Relaxed structures: Ge2SiN4

Biaxial strain was applied to Ge2SiN4 in the (0001) plane. Positive strain is tensile. Indices refer to the conventional cell of the ordered crystal (R3m). On the cubic axes of the simpler crystal in which Si and Ge aren't told apart, (0001) is of the type {111}. The atoms and the rest of the lattice relaxed, so that the only stress is the imposed one.

Ge2SiN4 (R3m), -1.5% biaxial strain in the (0001) plane, relaxed in PBE (VASP):
{"group": "R3m", "cell": {"a": 5.67, "c": 14.144}, "sites": [["Ge", "3a", 0, 0, 0.7521], ["Ge", "9b", 0.1668, 0.3336, 0.9584], ["N", "3a", 0, 0, 0.3707], ["N", "3a", 0, 0, 0.8841], ["N", "9b", 0.0155, 0.5077, 0.8723], ["N", "9b", 0.1804, 0.3607, 0.7093], ["Si", "3a", 0, 0, 0.1246], ["Si", "3a", 0, 0, 0.4982]]}

Ge2SiN4 (R3m), -0.75% biaxial strain in the (0001) plane, relaxed in PBE (VASP):
{"group": "R3m", "cell": {"a": 5.714, "c": 14.114}, "sites": [["Ge", "3a", 0, 0, 0.7516], ["Ge", "9b", 0.1667, 0.3334, 0.9584], ["N", "3a", 0, 0, 0.3706], ["N", "3a", 0, 0, 0.8841], ["N", "9b", 0.0156, 0.5078, 0.8725], ["N", "9b", 0.1806, 0.3611, 0.7093], ["Si", "3a", 0, 0, 0.1246], ["Si", "3a", 0, 0, 0.4984]]}

Ge2SiN4 (R3m), +0.75% biaxial strain in the (0001) plane, relaxed in PBE (VASP):
{"group": "R3m", "cell": {"a": 5.8, "c": 14.058}, "sites": [["Ge", "3a", 0, 0, 0.7509], ["Ge", "9b", 0.0001, 0.5001, 0.625], ["N", "3a", 0, 0, 0.3706], ["N", "3a", 0, 0, 0.884], ["N", "9b", 0.0159, 0.5079, 0.8729], ["N", "9b", 0.181, 0.362, 0.7091], ["Si", "3a", 0, 0, 0.1247], ["Si", "3a", 0, 0, 0.4987]]}

Ge2SiN4 (R3m), +1.5% biaxial strain in the (0001) plane, relaxed in PBE (VASP):
{"group": "R3m", "cell": {"a": 5.843, "c": 14.031}, "sites": [["Ge", "3a", 0, 0, 0.7506], ["Ge", "9b", 0.0003, 0.5001, 0.625], ["N", "3a", 0, 0, 0.3706], ["N", "3a", 0, 0, 0.884], ["N", "9b", 0.0161, 0.5081, 0.8731], ["N", "9b", 0.1812, 0.3625, 0.709], ["Si", "3a", 0, 0, 0.1247], ["Si", "3a", 0, 0, 0.4988]]}

Ge2SiN4 (R3m), +1.5% biaxial strain in the (0001) plane, other dimensions held, relaxed in PBE (VASP):
{"group": "R3m", "cell": {"a": 5.843, "c": 14.087}, "sites": [["Ge", "3a", 0, 0, 0.7508], ["Ge", "9b", 0.0002, 0.5001, 0.625], ["N", "3a", 0, 0, 0.3705], ["N", "3a", 0, 0, 0.8841], ["N", "9b", 0.0162, 0.5081, 0.873], ["N", "9b", 0.1812, 0.3625, 0.709], ["Si", "3a", 0, 0, 0.1246], ["Si", "3a", 0, 0, 0.4987]]}
